Crystal record: Ni4In2SnBi5 (P-42m)

Ni4In2SnBi5 was built from NiSn2 (Fm-3m) by replacing 25% of the Sn by In in an ordered pattern, then rearranging the In and Sn atoms into a pattern of space group P42/mcm, then replacing 83.3% of the Sn by Bi in an ordered pattern.

Method
The geometry is from r2SCAN (our DFT code, 500 eV cutoff) under symmetry constraints. Values from the hybrid HSE06 (our DFT code), PBEsol (our DFT code) and the machine-learned potential PET-OMat-S follow a separate relaxation.

Computing times, on virtual CPUs of a shared AMD EPYC server
Method | k-points | One run
r2SCAN (our DFT code) | 5×5×5 | 74 s on 1 CPU
r2SCAN (GPAW) | 5×5×5 | not given
PBEsol (our DFT code) | 5×5×5 | 46 s on 1 CPU
r2SCAN+rVV10 (our DFT code) | 5×5×5 | 46 s on 1 CPU
HSE06 (our DFT code) | 5×5×5 | 59 s on 8 CPUs
PET-OMat-S | n/a | under 1 s on 1 CPU
One run is the wall time to compute the 12-atom cell from scratch, at fixed geometry with those k-points, plus any analysis of its bands, orbitals and charges, which differs between methods.

The properties listed below are for a state with no moment on Ni. HSE06 tends to make a metal's bands too wide and its moments too large, so a GGA is often nearer to measurement. The density of states is a broadened average over interpolated bands, and can be 20% or more from the value at the Fermi level itself.

Structure
The crystal is tetragonal (P-42m). Its primitive cell in POSCAR format:
Ni4In2SnBi5
1.0
0 0 6.5062
6.4493 0 0
0 6.4493 0
Ni In Sn Bi
4 2 1 5
Direct
0.0055 0.998 0.998
0.0055 0.502 0.502
0.4945 0.998 0.502
0.4945 0.502 0.998
0.25 0.25 0.25
0.75 0.25 0.25
0.25 0.75 0.75
0.75 0.25 0.75
0.75 0.75 0.25
0.75 0.75 0.75
0.25 0.75 0.25
0.25 0.25 0.75

Properties
Method | Formation energy (eV/atom) | Volume per atom (Å³) | Bulk modulus (GPa) | Density of states within 0.4 eV of E_F (states/eV per atom)
r2SCAN | 0.049 | 22.55 | n/a | 0.52
HSE06 | −0.026 | 22.34 | n/a | 0.42
PBEsol | −0.012 | 22.09 | 83 | 0.55
PET-OMat-S | −0.001 | 23.08 | 70 | n/a

It has no band gap in r2SCAN. It has none in HSE06 either.

Stability
At 0 K, PBEsol finds no imaginary vibration at the zone centre. In r2SCAN it is unstable against its elements.